Relaxed structures: YPdAu4

In YPdAu4, every Pd atom was replaced by Ni or Pt. Each began in the structure of YPdAu4, and the atoms and the lattice relaxed within its symmetry.

YPdAu4 (F-43m), relaxed in LDA (VASP):
{"group": "F-43m", "cell": {"a": 7.584}, "sites": [["Au", "16e", 0.1245, 0.1245, 0.6245], ["Pd", "4c", 0.25, 0.25, 0.25], ["Y", "4a", 0, 0, 0]]}

YPdAu4 (F-43m), relaxed in r2SCAN-L (VASP):
{"group": "F-43m", "cell": {"a": 7.768}, "sites": [["Au", "16e", 0.1245, 0.1245, 0.6245], ["Pd", "4c", 0.25, 0.25, 0.25], ["Y", "4a", 0, 0, 0]]}

YPdAu4 (F-43m), relaxed in WC (SIESTA):
{"group": "F-43m", "cell": {"a": 7.662}, "sites": [["Au", "16e", 0.1246, 0.1246, 0.6246], ["Pd", "4c", 0.25, 0.25, 0.25], ["Y", "4a", 0, 0, 0]]}

YNiAu4 (F-43m), unstable to distortion according to a learned potential, relaxed in PBEsol (Quantum ESPRESSO):
{"group": "F-43m", "cell": {"a": 7.605}, "sites": [["Au", "16e", 0.1245, 0.1245, 0.6245], ["Ni", "4c", 0.25, 0.25, 0.25], ["Y", "4a", 0, 0, 0]]}

YNiAu4 (F-43m), unstable to distortion according to a learned potential, relaxed in LDA (VASP):
{"group": "F-43m", "cell": {"a": 7.553}, "sites": [["Au", "16e", 0.1245, 0.1245, 0.6245], ["Ni", "4c", 0.25, 0.25, 0.25], ["Y", "4a", 0, 0, 0]]}

YNiAu4 (F-43m), unstable to distortion according to a learned potential, relaxed in r2SCAN-L (VASP):
{"group": "F-43m", "cell": {"a": 7.73}, "sites": [["Au", "16e", 0.1245, 0.1245, 0.6245], ["Ni", "4c", 0.25, 0.25, 0.25], ["Y", "4a", 0, 0, 0]]}

YNiAu4 (F-43m), unstable to distortion according to a learned potential, relaxed in HSE06 (our DFT code):
{"group": "F-43m", "cell": {"a": 7.682}, "sites": [["Au", "16e", 0.1245, 0.1245, 0.6245], ["Ni", "4c", 0.25, 0.25, 0.25], ["Y", "4a", 0, 0, 0]]}

YNiAu4 (F-43m), unstable to distortion according to a learned potential, relaxed in WC (SIESTA):
{"group": "F-43m", "cell": {"a": 7.619}, "sites": [["Au", "16e", 0.1245, 0.1245, 0.6245], ["Ni", "4c", 0.25, 0.25, 0.25], ["Y", "4a", 0, 0, 0]]}

YPtAu4 (F-43m), unstable to distortion according to a learned potential, relaxed in PBEsol (Quantum ESPRESSO):
{"group": "F-43m", "cell": {"a": 7.621}, "sites": [["Au", "16e", 0.1246, 0.1246, 0.6246], ["Pt", "4c", 0.25, 0.25, 0.25], ["Y", "4a", 0, 0, 0]]}

YPtAu4 (F-43m), unstable to distortion according to a learned potential, relaxed in LDA (VASP):
{"group": "F-43m", "cell": {"a": 7.576}, "sites": [["Au", "16e", 0.1246, 0.1246, 0.6246], ["Pt", "4c", 0.25, 0.25, 0.25], ["Y", "4a", 0, 0, 0]]}

YPtAu4 (F-43m), unstable to distortion according to a learned potential, relaxed in r2SCAN-L (VASP):
{"group": "F-43m", "cell": {"a": 7.755}, "sites": [["Au", "16e", 0.1246, 0.1246, 0.6246], ["Pt", "4c", 0.25, 0.25, 0.25], ["Y", "4a", 0, 0, 0]]}

YPtAu4 (F-43m), unstable to distortion according to a learned potential, relaxed in HSE06 (our DFT code):
{"group": "F-43m", "cell": {"a": 7.697}, "sites": [["Au", "16e", 0.1246, 0.1246, 0.6246], ["Pt", "4c", 0.25, 0.25, 0.25], ["Y", "4a", 0, 0, 0]]}

YPtAu4 (F-43m), unstable to distortion according to a learned potential, relaxed in WC (SIESTA):
{"group": "F-43m", "cell": {"a": 7.642}, "sites": [["Au", "16e", 0.1246, 0.1246, 0.6246], ["Pt", "4c", 0.25, 0.25, 0.25], ["Y", "4a", 0, 0, 0]]}

YNiAu4 (F-43m), held on the lattice of YPdAu4, relaxed in r2SCAN (our DFT code):
{"group": "F-43m", "cell": {"a": 7.707}, "sites": [["Au", "16e", 0.1244, 0.1244, 0.6244], ["Ni", "4c", 0.25, 0.25, 0.25], ["Y", "4a", 0, 0, 0]]}

YNiAu4 (F-43m), held on the lattice of YPdAu4, relaxed in PBEsol (Quantum ESPRESSO):
{"group": "F-43m", "cell": {"a": 7.635}, "sites": [["Au", "16e", 0.1245, 0.1245, 0.6245], ["Ni", "4c", 0.25, 0.25, 0.25], ["Y", "4a", 0, 0, 0]]}

YNiAu4 (F-43m), held on the lattice of YPdAu4, relaxed in LDA (VASP):
{"group": "F-43m", "cell": {"a": 7.583}, "sites": [["Au", "16e", 0.1245, 0.1245, 0.6245], ["Ni", "4c", 0.25, 0.25, 0.25], ["Y", "4a", 0, 0, 0]]}

YNiAu4 (F-43m), held on the lattice of YPdAu4, relaxed in r2SCAN-L (VASP):
{"group": "F-43m", "cell": {"a": 7.767}, "sites": [["Au", "16e", 0.1245, 0.1245, 0.6245], ["Ni", "4c", 0.25, 0.25, 0.25], ["Y", "4a", 0, 0, 0]]}

YNiAu4 (F-43m), held on the lattice of YPdAu4, relaxed in HSE06 (our DFT code):
{"group": "F-43m", "cell": {"a": 7.717}, "sites": [["Au", "16e", 0.1245, 0.1245, 0.6245], ["Ni", "4c", 0.25, 0.25, 0.25], ["Y", "4a", 0, 0, 0]]}

YNiAu4 (F-43m), held on the lattice of YPdAu4, relaxed in WC (SIESTA):
{"group": "F-43m", "cell": {"a": 7.662}, "sites": [["Au", "16e", 0.1245, 0.1245, 0.6245], ["Ni", "4c", 0.25, 0.25, 0.25], ["Y", "4a", 0, 0, 0]]}
